Relaxed structures: SrSi2

In SrSi2, one Si atom in 16 was replaced by Ge, Sb or Bi. All runs used one cell of 24 atoms, in which the atoms and the lattice relaxed.

Ge substituting for Si in SrSi2 (P4332), 1 in 16, relaxed in PBEsol (Quantum ESPRESSO):
{"group": "R3", "cell": {"a": 9.202, "c": 22.493}, "sites": [["Ge", "3a", 0, 0, 0.5879], ["Si", "3a", 0, 0, 0.0868], ["Si", "3a", 0, 0, 0.2887], ["Si", "3a", 0, 0, 0.7878], ["Si", "9b", 0.0446, 0.6002, 0.2366], ["Si", "9b", 0.0514, 0.6021, 0.737], ["Si", "9b", 0.1156, 0.7297, 0.4704], ["Si", "9b", 0.1164, 0.7308, 0.9712], ["Sr", "3a", 0, 0, 0.4377], ["Sr", "3a", 0, 0, 0.9383], ["Sr", "9b", 0.0014, 0.2515, 0.6879], ["Sr", "9b", 0.0831, 0.4163, 0.8545]]}

Sb substituting for Si in SrSi2 (P4332), 1 in 16, relaxed in PBEsol (Quantum ESPRESSO):
{"group": "R3", "cell": {"a": 9.293, "c": 22.625}, "sites": [["Sb", "3a", 0, 0, 0.5767], ["Si", "3a", 0, 0, 0.0909], ["Si", "3a", 0, 0, 0.2876], ["Si", "3a", 0, 0, 0.7861], ["Si", "9b", 0.0201, 0.5999, 0.236], ["Si", "9b", 0.0541, 0.5973, 0.7385], ["Si", "9b", 0.1135, 0.7241, 0.4683], ["Si", "9b", 0.1244, 0.7362, 0.9742], ["Sr", "3a", 0, 0, 0.429], ["Sr", "3a", 0, 0, 0.9465], ["Sr", "9b", 0.0114, 0.2532, 0.6885], ["Sr", "9b", 0.0787, 0.4096, 0.8556]]}

Bi substituting for Si in SrSi2 (P4332), 1 in 16, relaxed in PBEsol (Quantum ESPRESSO):
{"group": "R3", "cell": {"a": 9.34, "c": 22.662}, "sites": [["Bi", "3a", 0, 0, 0.5752], ["Si", "3a", 0, 0, 0.0917], ["Si", "3a", 0, 0, 0.2878], ["Si", "3a", 0, 0, 0.7843], ["Si", "9b", 0.0108, 0.598, 0.2357], ["Si", "9b", 0.0546, 0.5966, 0.7387], ["Si", "9b", 0.1132, 0.7216, 0.4677], ["Si", "9b", 0.1278, 0.7392, 0.9746], ["Sr", "3a", 0, 0, 0.4273], ["Sr", "3a", 0, 0, 0.9487], ["Sr", "9b", 0.0144, 0.2549, 0.6891], ["Sr", "9b", 0.0776, 0.4081, 0.856]]}
